Tetragonal Mn2CoIn from first principles

This crystal was derived from Mn2CoAl (P4mm) by replacing Al by In.

Our DFT code relaxed the cell in r2SCAN, with our DFT code's soft PAW datasets, plane waves to 500 eV, Gaussian smearing of 0.1 eV. A copy was also relaxed with the hybrid HSE06 (our DFT code).

Computing times, on virtual CPUs of a shared AMD EPYC server
Method | k-points | One run
r2SCAN (our DFT code) | 13×13×6 | 1.7 min on 1 CPU
SCAN (GPAW) | 13×13×6 | not given
mTASK (VASP) | 13×13×6 | not given
HSE06 (our DFT code) | 11×11×5 | 46 s on 8 CPUs
PBEsol+DMFT (w2dynamics) | 18×18×8 | not given
One run is the wall time to compute the 4-atom cell from scratch, at fixed geometry with those k-points, plus any analysis of its bands, orbitals and charges, which differs between methods. DMFT's k-points and times are for primitive cells, which can have fewer atoms, and one run covers its bands and all the iterations of its loop.

r2SCAN tends to overstate a metal's moments. The formation energy's elemental references include antiferromagnetic fcc Mn. HSE06 tends to make a metal's bands too wide and its moments too large, so a GGA is often nearer to measurement. The density of states is a broadened average over interpolated bands, and can be 20% or more from the value at the Fermi level itself. Bulk Mn2CoIn was computed with parallel spins. At its relaxed geometry under PBEsol, the lower of two antiparallel starts ends within 15 meV per magnetic atom, so the true order is left open. That test may not hold for r2SCAN, which finds much larger moments.

data_Mn2CoIn
_symmetry_space_group_name_H-M 'P4mm'
_symmetry_Int_Tables_number 99
_cell_length_a 3.134
_cell_length_b 3.134
_cell_length_c 6.138
_cell_angle_alpha 90
_cell_angle_beta 90
_cell_angle_gamma 90
loop_
_atom_site_label
_atom_site_fract_x
_atom_site_fract_y
_atom_site_fract_z
In1 0.5 0.5 0.7151
Mn1 0 0 0.0092
Mn2 0.5 0.5 0.2553
Co1 0 0 0.4476

At 0 K, r2SCAN finds no imaginary vibration at the zone centre. In r2SCAN it is unstable against its elements.

Property | r2SCAN | HSE06
Formation energy (eV/atom) | 0.029 | −0.019
Spin moment per atom (μB) | 2.18 | 2.56
Volume per atom (Å³) | 15.08 | 16.99
Density of states at E_F (states/eV per atom) | 0.78 | 0.24

It has no band gap in r2SCAN, and the states at the Fermi level are mainly Mn d and Co d. It has none in HSE06 either. AM05 in the program VASP disagrees on the density of states at E_F, giving 1.18 states/eV per atom. The machine-learned potential MACE-MPA-0 disagrees on the volume per atom, giving 13.77 Å³. PBEsol in the program GPAW has no result, as it didn't converge within the allowed steps. Local-orbital LDA in the program CP2K has no result, as it didn't converge within the allowed steps. Dynamical mean-field theory (PBEsol+DMFT in w2dynamics; U = 7.3 eV and J = 0.88 eV on Co d; U = 6 eV and J = 0.76 eV on Mn d) describes the paramagnet at 600 K. Such results depend on U and J. The paramagnet is a bad metal, in which d electrons of Mn scatter too strongly to form quasiparticles, so it has no mass enhancement. It has unscreened d moments of up to 3.5 μB.

A sample of this composition has been made, with a cell that fits F-43m (Liu et al., 2008).